Relaxed structures: Ti2PtPdSi4

A uniaxial stress strained Ti2PtPdSi4 along [010]. Positive strain is tensile. Indices refer to the conventional cell of the ordered crystal (Pm). The atoms and the rest of the lattice relaxed, so that the only stress is the imposed one.

Ti2PtPdSi4 (Pm), relaxed in r2SCAN (VASP):
{"group": "Pm", "cell": {"a": 4.718, "b": 3.767, "c": 6.633, "beta": 90.66}, "sites": [["Pd", "1a", 0.8736, 0, 0.8241], ["Pt", "1a", 0.6248, 0, 0.3225], ["Si", "1a", 0.1415, 0, 0.4523], ["Si", "1a", 0.3573, 0, 0.952], ["Si", "1b", 0.6579, 0.5, 0.0529], ["Si", "1b", 0.8414, 0.5, 0.5474], ["Ti", "1b", 0.1455, 0.5, 0.1747], ["Ti", "1b", 0.3581, 0.5, 0.674]]}

Ti2PtPdSi4 (Pm), relaxed in PBE (Quantum ESPRESSO):
{"group": "Pm", "cell": {"a": 4.752, "b": 3.782, "c": 6.655, "beta": 90.64}, "sites": [["Pd", "1a", 0.8694, 0, 0.8238], ["Pt", "1a", 0.6285, 0, 0.3223], ["Si", "1a", 0.1457, 0, 0.4519], ["Si", "1a", 0.353, 0, 0.9513], ["Si", "1b", 0.658, 0.5, 0.0535], ["Si", "1b", 0.8417, 0.5, 0.5482], ["Ti", "1b", 0.1463, 0.5, 0.1751], ["Ti", "1b", 0.3573, 0.5, 0.674]]}

Ti2PtPdSi4 (Pm), -2% uniaxial strain along [010], relaxed in r2SCAN (VASP):
{"group": "Pm", "cell": {"a": 4.747, "b": 3.692, "c": 6.724, "beta": 90.67}, "sites": [["Pd", "1a", 0.8674, 0, 0.8284], ["Pt", "1a", 0.6308, 0, 0.3266], ["Si", "1a", 0.1461, 0, 0.4477], ["Si", "1a", 0.3525, 0, 0.9477], ["Si", "1b", 0.6552, 0.5, 0.0558], ["Si", "1b", 0.8445, 0.5, 0.5504], ["Ti", "1b", 0.1451, 0.5, 0.1723], ["Ti", "1b", 0.3584, 0.5, 0.671]]}

Ti2PtPdSi4 (Pm), -2% uniaxial strain along [010], relaxed in PBE (Quantum ESPRESSO):
{"group": "Pm", "cell": {"a": 4.782, "b": 3.707, "c": 6.746, "beta": 90.63}, "sites": [["Pd", "1a", 0.8638, 0, 0.8277], ["Pt", "1a", 0.6342, 0, 0.3263], ["Si", "1a", 0.1504, 0, 0.4475], ["Si", "1a", 0.348, 0, 0.9471], ["Si", "1b", 0.6547, 0.5, 0.0565], ["Si", "1b", 0.8454, 0.5, 0.5512], ["Ti", "1b", 0.145, 0.5, 0.1727], ["Ti", "1b", 0.3585, 0.5, 0.671]]}

Ti2PtPdSi4 (Pm), -1% uniaxial strain along [010], relaxed in r2SCAN (VASP):
{"group": "Pm", "cell": {"a": 4.733, "b": 3.73, "c": 6.673, "beta": 90.65}, "sites": [["Pd", "1a", 0.8707, 0, 0.8259], ["Pt", "1a", 0.6274, 0, 0.3244], ["Si", "1a", 0.1435, 0, 0.4503], ["Si", "1a", 0.355, 0, 0.9501], ["Si", "1b", 0.6568, 0.5, 0.0542], ["Si", "1b", 0.8429, 0.5, 0.5488], ["Ti", "1b", 0.1453, 0.5, 0.1737], ["Ti", "1b", 0.3584, 0.5, 0.6726]]}

Ti2PtPdSi4 (Pm), -1% uniaxial strain along [010], relaxed in PBE (Quantum ESPRESSO):
{"group": "Pm", "cell": {"a": 4.767, "b": 3.745, "c": 6.696, "beta": 90.64}, "sites": [["Pd", "1a", 0.8669, 0, 0.8256], ["Pt", "1a", 0.631, 0, 0.324], ["Si", "1a", 0.1479, 0, 0.4498], ["Si", "1a", 0.3506, 0, 0.9494], ["Si", "1b", 0.6565, 0.5, 0.0549], ["Si", "1b", 0.8434, 0.5, 0.5497], ["Ti", "1b", 0.1456, 0.5, 0.174], ["Ti", "1b", 0.3579, 0.5, 0.6726]]}

Ti2PtPdSi4 (Pm), +1% uniaxial strain along [010], relaxed in r2SCAN (VASP):
{"group": "Pm", "cell": {"a": 4.702, "b": 3.805, "c": 6.6, "beta": 90.62}, "sites": [["Pd", "1a", 0.8758, 0, 0.8228], ["Pt", "1a", 0.6226, 0, 0.3213], ["Si", "1a", 0.1395, 0, 0.4541], ["Si", "1a", 0.3594, 0, 0.9534], ["Si", "1b", 0.6585, 0.5, 0.0517], ["Si", "1b", 0.8407, 0.5, 0.5462], ["Ti", "1b", 0.1458, 0.5, 0.1753], ["Ti", "1b", 0.3579, 0.5, 0.6752]]}

Ti2PtPdSi4 (Pm), +1% uniaxial strain along [010], relaxed in PBE (Quantum ESPRESSO):
{"group": "Pm", "cell": {"a": 4.736, "b": 3.82, "c": 6.621, "beta": 90.57}, "sites": [["Pd", "1a", 0.8714, 0, 0.8223], ["Pt", "1a", 0.6266, 0, 0.3209], ["Si", "1a", 0.1436, 0, 0.4536], ["Si", "1a", 0.3552, 0, 0.9527], ["Si", "1b", 0.6593, 0.5, 0.0523], ["Si", "1b", 0.8404, 0.5, 0.5469], ["Ti", "1b", 0.1471, 0.5, 0.176], ["Ti", "1b", 0.3564, 0.5, 0.6753]]}

Ti2PtPdSi4 (Pm), +2% uniaxial strain along [010], relaxed in r2SCAN (VASP):
{"group": "Pm", "cell": {"a": 4.688, "b": 3.843, "c": 6.57, "beta": 90.58}, "sites": [["Pd", "1a", 0.8775, 0, 0.8216], ["Pt", "1a", 0.6209, 0, 0.3205], ["Si", "1a", 0.1377, 0, 0.4556], ["Si", "1a", 0.3613, 0, 0.9545], ["Si", "1b", 0.6593, 0.5, 0.0508], ["Si", "1b", 0.8397, 0.5, 0.545], ["Ti", "1b", 0.1464, 0.5, 0.176], ["Ti", "1b", 0.3572, 0.5, 0.6762]]}

Ti2PtPdSi4 (Pm), +2% uniaxial strain along [010], relaxed in PBE (Quantum ESPRESSO):
{"group": "Pm", "cell": {"a": 4.72, "b": 3.858, "c": 6.592, "beta": 90.55}, "sites": [["Pd", "1a", 0.873, 0, 0.8212], ["Pt", "1a", 0.6252, 0, 0.3198], ["Si", "1a", 0.142, 0, 0.455], ["Si", "1a", 0.3569, 0, 0.9538], ["Si", "1b", 0.6602, 0.5, 0.0514], ["Si", "1b", 0.8392, 0.5, 0.5458], ["Ti", "1b", 0.1479, 0.5, 0.1765], ["Ti", "1b", 0.3556, 0.5, 0.6764]]}

Ti2PtPdSi4 (Pm), +2% uniaxial strain along [010], other dimensions held, relaxed in r2SCAN (VASP):
{"group": "Pm", "cell": {"a": 4.719, "b": 3.843, "c": 6.631, "beta": 90.64}, "sites": [["Pd", "1a", 0.8765, 0, 0.8226], ["Pt", "1a", 0.6219, 0, 0.3211], ["Si", "1a", 0.1384, 0, 0.4542], ["Si", "1a", 0.3608, 0, 0.9535], ["Si", "1b", 0.6587, 0.5, 0.0524], ["Si", "1b", 0.84, 0.5, 0.5457], ["Ti", "1b", 0.1468, 0.5, 0.1752], ["Ti", "1b", 0.3569, 0.5, 0.6752]]}

Ti2PtPdSi4 (Pm), +2% uniaxial strain along [010], other dimensions held, relaxed in PBE (Quantum ESPRESSO):
{"group": "Pm", "cell": {"a": 4.752, "b": 3.858, "c": 6.655, "beta": 90.63}, "sites": [["Pd", "1a", 0.8719, 0, 0.8222], ["Pt", "1a", 0.626, 0, 0.3207], ["Si", "1a", 0.1428, 0, 0.4537], ["Si", "1a", 0.3563, 0, 0.9528], ["Si", "1b", 0.6593, 0.5, 0.053], ["Si", "1b", 0.8399, 0.5, 0.5466], ["Ti", "1b", 0.1481, 0.5, 0.1757], ["Ti", "1b", 0.3557, 0.5, 0.6752]]}
